Monoclinic Gd2ZnIrO6 from first principles

The starting structure is that of Pr2ZnPtO6 (P21/c), with Pr replaced by Gd, and Pt replaced by Ir.

Method
VASP relaxed the atoms and the lattice in PBE+U, with PBE PAW potentials (O, Zn, Gd, Ir), a 520 eV cutoff, Gaussian smearing of 0.05 eV, U = 6 eV on Gd f and 5×4×3 k-points along the computed cell's own vectors. The spins are collinear and spin–orbit coupling is left out, so no moment has an orbital part. An atom's moment is the part within a sphere round it, so the atoms' moments needn't add up to the cell's. In a test, a search of spin orders like the one below ended with antiparallel spins for three in four known antiferromagnets, and with parallel ones for seven in eight ferromagnets.

Computing times, on virtual CPUs of a shared Intel Xeon server
Method | k-points | Work | Runs | Total CPU time
PBE+U (VASP) | 5×4×3 | 1 cell of 20 atoms, relaxed | 6 | 8.3 h
A total includes any relaxation, mostly from another method's geometry, and further runs for band edges, spin states, other properties or references, whose cells and meshes can differ.

The PBE+U formation energy is against the pure elements, each relaxed by the same method. It includes the fitted corrections of Wang et al. (2021) that the Materials Project uses: −0.687 eV for each O. In a test on known compounds, such values lay typically 0.05 eV per atom from measured enthalpies, and over 0.18 in one case of ten. It doesn't show whether the crystal is stable against other compounds.

Structure
The crystal is monoclinic (P21/c). Its 20-atom cell in POSCAR format:
Gd2ZnIrO6
1.0
5.4021 0 0.0094
0 5.8348 0
-5.371 0 7.7373
O Zn Gd Ir
12 2 4 2
Direct
0.3657 0.0429 0.2455
0.6343 0.9571 0.7545
0.6343 0.5429 0.2545
0.3657 0.4571 0.7455
0.8838 0.6994 0.0606
0.1162 0.3006 0.9394
0.1162 0.1994 0.4394
0.8838 0.8006 0.5606
0.747 0.1898 0.0575
0.253 0.8102 0.9425
0.253 0.6898 0.4425
0.747 0.3102 0.5575
0.5 0 0.5
0.5 0.5 0
0.2266 0.4233 0.2509
0.7734 0.5767 0.7491
0.7734 0.9233 0.2491
0.2266 0.0767 0.7509
0 0 0
0 0.5 0.5

Spin moments in μB, in the same order of atoms:
PBE+U: −0.08 −0.08 −0.08 −0.08 −0.07 −0.07 −0.07 −0.07 −0.06 −0.06 −0.06 −0.06 −0.01 −0.01 6.84 6.84 6.84 6.84 −0.57 −0.57

Results
Net spin moment of the 20-atom cell: PBE+U gives 26.06 μB
Formation energy: PBE+U gives −2.613 eV/atom
Volume: PBE+U gives 12.21 Å³ per atom

In PBE+U the state given has antiparallel spins that don't cancel, and no gap or one of under 0.1 eV. Its spins started with sizes of 7 μB on Gd and 1 μB on Ir. The crystal was first relaxed from a start with parallel spins, and two other patterns of signs were then tried at that geometry. The lower lay 3 meV per atom of Gd or Ir below the first state, so it was relaxed in its turn and is the one given. The first had parallel spins, with a net moment of 29.87 μB for this cell. So small a difference leaves the true order open. The relaxation kept the symmetry of the atoms and their starting spins. Any distortions of under 0.02 Å were then averaged out.